Relaxed structures: PbTiO3

In PbTiO3, every Ti atom was replaced by Zr, Sn or Hf. Each began in the structure of PbTiO3, and the atoms and the lattice relaxed within its symmetry.

PbTiO3 (Pm-3m), unstable to distortion according to a learned potential, relaxed in MS2 (GPAW):
{"group": "Pm-3m", "cell": {"a": 3.934}, "sites": [["O", "3c", 0, 0.5, 0.5], ["Pb", "1a", 0, 0, 0], ["Ti", "1b", 0.5, 0.5, 0.5]]}

PbZrO3 (Pm-3m), unstable to distortion according to a learned potential, relaxed in MS2 (GPAW):
{"group": "Pm-3m", "cell": {"a": 4.145}, "sites": [["O", "3c", 0, 0.5, 0.5], ["Pb", "1a", 0, 0, 0], ["Zr", "1b", 0.5, 0.5, 0.5]]}

PbZrO3 (Pm-3m), held on the lattice of PbTiO3, relaxed in r2SCAN (VASP):
{"group": "Pm-3m", "cell": {"a": 3.94}, "sites": [["O", "3c", 0, 0.5, 0.5], ["Pb", "1a", 0, 0, 0], ["Zr", "1b", 0.5, 0.5, 0.5]]}

PbZrO3 (Pm-3m), held on the lattice of PbTiO3, relaxed in MS2 (GPAW):
{"group": "Pm-3m", "cell": {"a": 3.934}, "sites": [["O", "3c", 0, 0.5, 0.5], ["Pb", "1a", 0, 0, 0], ["Zr", "1b", 0.5, 0.5, 0.5]]}
